Relaxed structures: InBSb2

Films of InBSb2 with (11-20) faces were cut to different thicknesses. Each has the bulk's composition, and bare surfaces. Indices refer to the conventional cell of the ordered crystal (P3m1). The in-plane lattice was held at the bulk's, and all atoms relaxed.

The (11-20) surface of InBSb2 (P3m1), 4.0 Å film, relaxed in PBEsol (VASP):
8
Lattice="7.1423 0 0 0 7.0081 0 0 0 15.0208" pbc="T T F"
Sb 1.411 3.691 5.976
Sb 4.301 5.697 6.688
B 3.323 3.737 7.11
In 7.035 5.563 7.396
In 7.035 2.059 7.625
B 3.323 0.233 7.911
Sb 4.301 2.193 8.333
Sb 1.411 0.187 9.045

The (11-20) surface of InBSb2 (P3m1), 6.1 Å film, relaxed in PBEsol (VASP):
12
Lattice="7.1423 0 0 0 7.0081 0 0 0 17.0417" pbc="T T F"
Sb 1.516 3.194 6.141
In 0.003 5.437 6.686
Sb 4.276 5.741 7.003
B 3.021 3.945 7.669
Sb 1.248 0.162 8.521
B 3.511 0.257 8.521
Sb 4.392 2.293 8.521
In 0.002 2.703 8.521
B 3.021 3.945 9.373
Sb 4.276 5.741 10.038
In 0.003 5.437 10.356
Sb 1.516 3.194 10.9

The (11-20) surface of InBSb2 (P3m1), 8.1 Å film, relaxed in PBEsol (VASP):
16
Lattice="7.1423 0 0 0 7.0081 0 0 0 19.0625" pbc="T T F"
Sb 1.461 3.428 5.831
Sb 4.159 5.826 6.71
In 6.993 5.448 6.888
B 3.275 3.774 7.079
In 0.01 2.481 8.104
Sb 4.264 2.323 8.523
B 3.574 0.031 8.637
Sb 1.263 0.049 8.656
B 3.574 3.535 10.425
Sb 1.263 3.553 10.406
Sb 4.264 5.827 10.54
In 0.01 5.985 10.959
B 3.275 0.27 11.983
In 6.993 1.944 12.175
Sb 4.159 2.322 12.352
Sb 1.461 6.932 13.231
